Cubic Cd2ZrSiO6 from first principles

Cd2ZrSiO6 was derived from Ca2TiSiO6 (Fm-3m) by replacing Ca by Cd, then replacing Ti by Zr.

The DFT code relaxed the cell in PBEsol, with the DFT code's soft PAW datasets, plane waves to 420 eV, Gaussian smearing of 0.1 eV. That geometry also served for r2SCAN. A copy was also relaxed with the machine-learned potential MACE-MPA-0.

Computing times, on virtual CPUs of a shared Intel Xeon (Granite Rapids) server
Method | k-points | One run
PBEsol | 8×8×8 | 23 s on 1 CPU
r2SCAN | 8×8×8 | 16 s on 1 CPU
MACE-MPA-0 | n/a | under 1 s on 1 CPU
One run is the wall time to compute the 10-atom cell from scratch, at fixed geometry with those k-points, plus any analysis of its bands, orbitals and charges, which differs between methods.

A machine-learned potential finds that this structure, once disturbed, distorts and gains at least 135 meV per atom. The density of states is a broadened average over interpolated bands, and can be 20% or more from the value at the Fermi level itself. The orbitals' densities at the program's own Fermi level add up to more than the PBEsol density of states. Two such values in three are over 10% too low, and some by half.

The crystal is cubic (Fm-3m). Its primitive cell in POSCAR format:
Cd2ZrSiO6
1.0
-2.6941 -2.6941 3.8101
-2.6941 2.6941 3.8101
-5.3883 0 0
O Si Cd Zr
6 1 2 1
Direct
0.768 0.232 0.768
0.232 0.232 0.768
0.768 0.768 0.232
0.768 0.232 0.232
0.232 0.768 0.232
0.232 0.768 0.768
0 0 0
0.75 0.75 0.75
0.25 0.25 0.25
0.5 0.5 0.5

Property | Method and value
Band gap (eV) | PBEsol gives 0.00, r2SCAN gives 0.62
Formation energy (eV/atom) | PBEsol gives −2.135
Volume per atom (Å³) | PBEsol gives 11.06, MACE-MPA-0 gives 11.56
Density of states at E_F (states/eV per atom) | PBEsol gives 0.02

It has no band gap in PBEsol.

At 0 K, MACE-MPA-0 finds it unstable against strain.